Relaxed structures: Fe3Co4Ni5

The amount of Au in Fe3Co4Ni5 was varied, by putting it in place of one Ni atom (site 5 of 5) in cells of 24 and 12 atoms. In each cell the atoms and the lattice relaxed.

Au substituting for Ni (site 5 of 5) in Fe3Co4Ni5 (Pm), 10% Au, spin-polarized, relaxed in PBEsol (VASP):
24
Lattice="-4.9681 3.5239 0.0114 -4.9681 -3.5239 0.0114 2.4669 0 7.4367" pbc="T T T"
Co -7.439 0.045 0.04
Co -2.471 -0.045 0.028
Fe -5.008 -3.467 0.066
Fe -5.008 -0.057 0.066
Ni -6.234 -1.762 1.264
Co -3.734 -1.762 1.253
Ni -6.206 1.762 1.27
Co -3.735 1.762 1.309
Fe -7.462 0.014 2.472
Co -4.959 -0.002 2.49
Fe -2.494 -0.014 2.461
Co 0.009 0.002 2.478
Ni -6.211 -1.762 3.67
Ni -3.738 -1.762 3.727
Ni -6.204 1.762 3.717
Ni -3.703 1.762 3.735
Fe 0.033 -0.06 4.939
Ni -7.484 0.043 4.947
Ni -2.516 -0.043 4.935
Fe -4.935 0.06 4.951
Co -3.695 -1.762 6.216
Ni -1.275 -1.762 6.197
Co -3.795 1.762 6.222
Au -1.271 1.762 6.197

Au substituting for Ni (site 5 of 5) in Fe3Co4Ni5 (Pm), 20% Au, spin-polarized, relaxed in PBEsol (VASP):
12
Lattice="0 -3.5317 0 -5.0363 0 0.0246 -2.4812 0 -7.5148" pbc="T T T"
Co -4.959 0 -7.442
Fe -2.564 0 -7.412
Co -6.275 -1.766 -6.182
Ni -3.756 -1.766 -6.229
Fe -5.018 0 -5.022
Co -2.476 0 -5.008
Ni -3.743 -1.766 -3.814
Ni -6.26 -1.766 -3.743
Ni -5.069 0 -2.556
Fe -2.42 0 -2.563
Au -3.787 -1.766 -1.243
Co -1.259 -1.766 -1.241
